Relaxed structures: ZrAl3

The outermost plane of Al on both faces of a (100) film of ZrAl3 was replaced by Co, Ag or Ir. The film has 16 atoms in its cell. They relaxed, at the in-plane lattice that an earlier step gave it.

A (100) film of ZrAl3, about 8 Å thick, relaxed in PBE (VASP):
16
Lattice="9.0179 0 0 0 3.9586 0 0 0 18.9398" pbc="T T F"
Al 2.285 0 6.532
Al 6.733 0 6.532
Al 0 1.979 6.52
Zr 4.509 1.979 6.451
Al 4.509 0 8.449
Zr 0 0 8.495
Al 2.257 1.979 8.457
Al 6.761 1.979 8.457
Zr 4.509 1.979 10.445
Al 2.252 0 10.483
Al 6.766 0 10.483
Al 0 1.979 10.491
Al 4.509 0 12.42
Al 2.224 1.979 12.408
Al 6.794 1.979 12.408
Zr 0 0 12.488

A (100) film of ZrAl3, about 8 Å thick, with Co for the outermost Al, spin-polarized, relaxed in PBE (VASP):
16
Lattice="9.0179 0 0 0 3.9586 0 0 0 19.0299" pbc="T T F"
Zr 4.509 1.979 6.573
Co 0 1.979 6.919
Co 2.559 0 7.091
Co 6.459 0 7.091
Zr 0 0 8.355
Al 2.259 1.979 8.422
Al 6.759 1.979 8.422
Al 4.509 0 8.548
Al 0 1.979 10.482
Al 2.25 0 10.608
Al 6.768 0 10.608
Zr 4.509 1.979 10.675
Co 1.95 1.979 11.939
Co 7.068 1.979 11.939
Co 4.509 0 12.111
Zr 0 0 12.457

A (100) film of ZrAl3, about 8 Å thick, with Ag for the outermost Al, relaxed in PBE (VASP):
16
Lattice="9.0179 0 0 0 3.9586 0 0 0 19.0299" pbc="T T F"
Ag 0 1.979 6.305
Ag 2.251 0 6.53
Ag 6.767 0 6.53
Zr 4.509 1.979 6.58
Zr 0 0 8.497
Al 4.509 0 8.547
Al 2.295 1.979 8.575
Al 6.723 1.979 8.575
Al 2.214 0 10.455
Al 6.804 0 10.455
Al 0 1.979 10.483
Zr 4.509 1.979 10.533
Zr 0 0 12.45
Ag 2.258 1.979 12.5
Ag 6.76 1.979 12.5
Ag 4.509 0 12.725

A (100) film of ZrAl3, about 8 Å thick, with Ir for the outermost Al, relaxed in PBE (VASP):
16
Lattice="9.0179 0 0 0 3.9586 0 0 0 19.0299" pbc="T T F"
Zr 4.509 1.979 6.293
Ir 0 1.979 6.724
Ir 2.519 0 6.804
Ir 6.499 0 6.804
Zr 0 0 8.327
Al 2.314 1.979 8.314
Al 6.704 1.979 8.314
Al 4.509 0 8.401
Al 0 1.979 10.629
Al 2.195 0 10.716
Al 6.823 0 10.716
Zr 4.509 1.979 10.703
Ir 1.99 1.979 12.226
Ir 7.028 1.979 12.226
Ir 4.509 0 12.306
Zr 0 0 12.737
